Relaxed structures: Ti3Mo4RuN8

One point defect at a time was put into Ti3Mo4RuN8: N vacancy (site 3 of 8); N vacancy (site 6 of 8). The perfect cell has 32 atoms. Its lattice was held, and the atoms relaxed.

A neutral N vacancy (site 3 of 8) in Ti3Mo4RuN8 (Cm), 32-atom cell, relaxed in r2SCAN:
31
Lattice="-1.0474 -2.8731 4.8157 1.0474 -2.8731 -4.8157 10.3015 1.4365 4.7404" pbc="T T T"
Mo 0.523 -1.439 -2.351
Mo 0.524 -4.308 -2.35
N 1.772 -2.872 -1.313
Ru 5.919 -1.436 -1.21
N 4.373 -2.871 -0.711
Mo 8.636 -1.436 -0.625
Ti 0.056 -2.874 -0.105
Ti 2.717 -2.871 0.585
Ti 2.723 -0.002 0.591
N 6.969 -1.437 0.717
N 1.176 -4.308 1.064
Ti 5.381 -2.867 1.103
N 1.177 -1.439 1.063
N 3.928 -1.437 1.632
N 3.946 -4.31 1.657
Mo 8.084 -2.892 1.768
Mo 2.211 -4.315 2.965
Mo 2.217 -1.431 2.964
N 6.425 -2.875 3.077
N 6.424 0.003 3.077
N 0.695 -2.874 3.504
Ru 4.896 -1.437 3.583
N 9.066 -2.891 3.675
N 9.065 0.018 3.676
N 3.32 -2.875 4.098
Mo 7.585 -1.436 4.18
Ti -0.96 -2.874 4.764
N 5.86 -1.436 5.509
Ti 4.335 -2.878 5.907
N 8.539 -1.437 6.063
Mo 7.035 -2.853 6.585

A neutral N vacancy (site 3 of 8) in Ti3Mo4RuN8 (Cm), 32-atom cell, relaxed in PBEsol:
31
Lattice="-1.0386 -2.849 4.7822 1.0386 -2.849 -4.7822 10.2653 1.4245 4.7184" pbc="T T T"
Mo 0.527 -1.413 -2.365
N 1.739 -2.848 -1.303
Ru 5.894 -1.425 -1.209
N 4.345 -2.847 -0.705
Mo 8.607 -1.424 -0.621
Ti 0.041 -2.85 -0.028
Ti 2.709 -2.847 0.589
Ti 2.714 -0.002 0.595
N 6.948 -1.425 0.71
N 1.186 -4.274 1.075
Ti 5.362 -2.844 1.111
N 1.188 -1.424 1.074
N 3.899 -1.425 1.633
N 3.913 -4.273 1.656
Mo 8.052 -2.863 1.757
Mo -0.511 -1.438 2.418
Mo 2.202 -4.28 2.95
Mo 2.208 -1.419 2.949
N 6.408 -2.857 3.058
N 6.408 0.009 3.058
N 0.69 -2.85 3.482
N 9.045 -2.861 3.647
Ru 4.882 -1.424 3.554
N 9.045 0.012 3.648
N 3.303 -2.851 4.072
Mo 7.566 -1.424 4.147
Ti -0.959 -2.849 4.742
N 5.849 -1.424 5.471
Ti 4.324 -2.854 5.884
N 8.512 -1.424 6.023
Mo 7.012 -2.833 6.541

A neutral N vacancy (site 6 of 8) in Ti3Mo4RuN8 (Cm), 32-atom cell, relaxed in r2SCAN:
31
Lattice="-1.0474 -2.8731 4.8157 1.0474 -2.8731 -4.8157 10.3015 1.4365 4.7404" pbc="T T T"
N 1.754 -2.871 -1.289
Ru 5.952 -1.501 -1.201
N 4.399 -2.873 -0.705
Mo 8.611 -1.45 -0.675
Ti 0.033 -2.874 0.012
Ti 0.026 0.001 0.012
Ti 2.721 -2.872 0.597
Ti 2.71 -0.001 0.599
N 6.929 -1.43 0.702
N 1.199 -4.308 1.061
Ti 5.396 -2.873 1.104
N 1.206 -1.439 1.062
N 9.613 -1.452 1.208
N 3.94 -4.318 1.677
N 3.94 -1.428 1.677
Mo 8.08 -2.873 1.765
Mo -0.517 -4.306 2.392
Mo -0.514 -1.44 2.388
Mo 2.202 -4.307 2.987
Mo 2.202 -1.439 2.986
N 6.408 -2.873 3.084
N 0.701 -2.875 3.522
N 9.087 -2.873 3.641
Ru 4.905 -1.372 3.615
N 9.049 0 3.628
N 3.305 -2.874 4.105
Mo 7.565 -1.423 4.14
N 5.882 -1.443 5.517
Ti 4.3 -2.873 5.937
N 8.565 -1.421 6.022
Mo 7.073 -2.873 6.545

A neutral N vacancy (site 6 of 8) in Ti3Mo4RuN8 (Cm), 32-atom cell, relaxed in PBEsol:
31
Lattice="-1.0386 -2.849 4.7822 1.0386 -2.849 -4.7822 10.2653 1.4245 4.7184" pbc="T T T"
N 1.746 -2.847 -1.279
Ru 5.92 -1.474 -1.189
N 4.38 -2.848 -0.699
Mo 8.586 -1.433 -0.662
Ti 0.034 -2.849 0.008
Ti 0.029 0 0.007
Ti 2.714 -2.849 0.601
Ti 2.701 0 0.603
N 6.909 -1.419 0.692
N 1.196 -4.272 1.066
Ti 5.377 -2.849 1.113
N 1.203 -1.427 1.067
N 9.578 -1.435 1.211
N 3.914 -4.282 1.677
N 3.914 -1.416 1.677
Mo 8.05 -2.849 1.754
Mo -0.513 -4.272 2.379
Mo -0.51 -1.426 2.375
Mo 2.195 -4.273 2.967
Mo 2.195 -1.425 2.967
N 6.392 -2.849 3.07
N 0.7 -2.851 3.498
N 9.055 -2.849 3.62
Ru 4.882 -1.375 3.594
N 9.014 0 3.608
N 3.289 -2.85 4.077
Mo 7.548 -1.416 4.12
N 5.871 -1.43 5.474
Ti 4.294 -2.849 5.894
N 8.541 -1.414 5.993
Mo 7.048 -2.849 6.504
